Computed properties of Ba2Rh2N3F3 (Fmm2)

This crystal was modelled from Sr2Ru2N3F3 (Fmm2; itself made from SrRuO3 by substitution) by replacing Sr by Ba, then replacing Ru by Rh.

We optimised the atoms and lattice with plane-wave PBE in VASP, keeping the symmetry. For comparison we relaxed it with the machine-learned potential SevenNet-l3i5.

Computing times, on virtual CPUs of a shared server
Method | k-points | One run
PBE (VASP) | 6×6×6 | 2.8 min on 6 CPUs
r2SCAN (VASP) | 6×6×6 | 5.3 min on 8 CPUs
SevenNet-l3i5 | n/a | under 1 s on 1 CPU
One run is the wall time to compute the 10-atom cell from scratch, at fixed geometry with those k-points, plus any analysis of its bands, orbitals and charges, which differs between methods.

A machine-learned potential finds that this structure, once disturbed, distorts and gains at least 72 meV per atom. The density of states is a broadened average over interpolated bands, and can be 20% or more from the value at the Fermi level itself.

Property | PBE | SevenNet-l3i5
Formation energy (eV/atom) | −1.245 | −1.262
Volume per atom (Å³) | 19.14 | 21.05
Density of states at E_F (states/eV per atom) | 0.42 | n/a

It has no band gap in PBE, and the states at the Fermi level are mainly Rh d and N p.

At 0 K, SevenNet-l3i5 finds it unstable, with imaginary vibration at the zone centre (down to 150i cm⁻¹).

The crystal is orthorhombic (Fmm2). Its primitive cell in POSCAR format:
Ba2Rh2N3F3
1.0
0 -3.6359 6.6849
3.9377 -3.6359 0
3.9377 0 6.6849
N F Ba Rh
3 3 2 2
Direct
0.3118 0.7256 0.6882
0.8189 0.8189 0.1811
0.7256 0.3118 0.2744
0.2259 0.2259 0.7741
0.21 0.21 0.29
0.71 0.71 0.79
0.6428 0.3006 0.6994
0.3006 0.6428 0.3572
0.9958 0.5586 0.0042
0.5586 0.9958 0.4414